Computed properties of AuCrSe2 (R3m)

This crystal was modelled from CuCrSe2 (R3m) by replacing Cu by Au.

How was it computed?
r2SCAN: meta-GGA DFT (our DFT code), gave the structure
HSE06: hybrid DFT (our DFT code), relaxed for itself
PBEsol: plane-wave DFT (our DFT code), relaxed for itself

Computing times, on virtual CPUs of a shared AMD EPYC server
Method | k-points | One run
r2SCAN (our DFT code) | 8×8×8 | 2.2 min on 1 CPU
PBEsol (our DFT code) | 8×8×8 | 47 s on 1 CPU
r2SCAN+rVV10 (our DFT code) | 8×8×8 | 48 s on 1 CPU
mTASK (VASP) | 8×8×8 | not given
HSE06 (our DFT code) | 8×8×8 | 64 s on 8 CPUs
HSE12s (our DFT code) | 8×8×8 | 70 s on 8 CPUs
PBEsol+DMFT (w2dynamics) | 10×10×10 | not given
One run is the wall time to compute the 4-atom cell from scratch, at fixed geometry with those k-points, plus any analysis of its bands, orbitals and charges, which differs between methods. DMFT's k-points and times are for primitive cells, which can have fewer atoms, and one run covers its bands and all the iterations of its loop.

A machine-learned potential finds that this structure, once disturbed, distorts and gains at least 82 meV per atom. Bulk AuCrSe2 was computed with parallel spins. At its relaxed geometry under PBEsol, the lower of two antiparallel starts ends within 15 meV per magnetic atom, so the true order is left open.

Where are the atoms?
data_AuCrSe2
_symmetry_space_group_name_H-M 'R3m'
_symmetry_Int_Tables_number 160
_cell_length_a 3.739
_cell_length_b 3.739
_cell_length_c 20.78
_cell_angle_alpha 90
_cell_angle_beta 90
_cell_angle_gamma 120
loop_
_atom_site_label
_atom_site_fract_x
_atom_site_fract_y
_atom_site_fract_z
Cr1 0 0 0.1477
Au1 0 0 0.994
Se1 0 0 0.4132
Se2 0 0 0.8771

Cr has 6 Se at 2.52 to 2.58 Å; Au has 4 Se at 2.43 to 2.80 Å.

What is known of its stability?
At 0 K, r2SCAN finds it unstable, with imaginary vibration at the zone centre (down to 42i cm⁻¹).

What does the calculation predict?
Property | r2SCAN | HSE06 | PBEsol
Band gap (eV) | 0.28 | 0.62 | 0.00
Formation energy (eV/atom) | −0.435 | −0.474 | −0.186
Spin moment per atom (μB) | 0.75 | 0.75 | 0.75
Volume per atom (Å³) | 20.96 | 21.03 | 20.09
Harmonic-mean electron mass (m_e) | n/a | 0.312 | n/a
Harmonic-mean hole mass (m_e) | n/a | 0.32 | n/a

The r2SCAN gap is so narrow that the bands may be crossed or inverted. Dynamical mean-field theory (PBEsol+DMFT in w2dynamics; U = 4.5 eV and J = 0.7 eV on Cr d; a static U of 3 eV on Se p) describes the paramagnet at 600 K. Such results depend on U and J, and a gap is typically 0.6 eV off. The paramagnet is an insulator, whose states are 30% Cr d just below the gap and 55% just above. It has a gap of about 0.5 eV and unscreened d moments of up to 3.2 μB.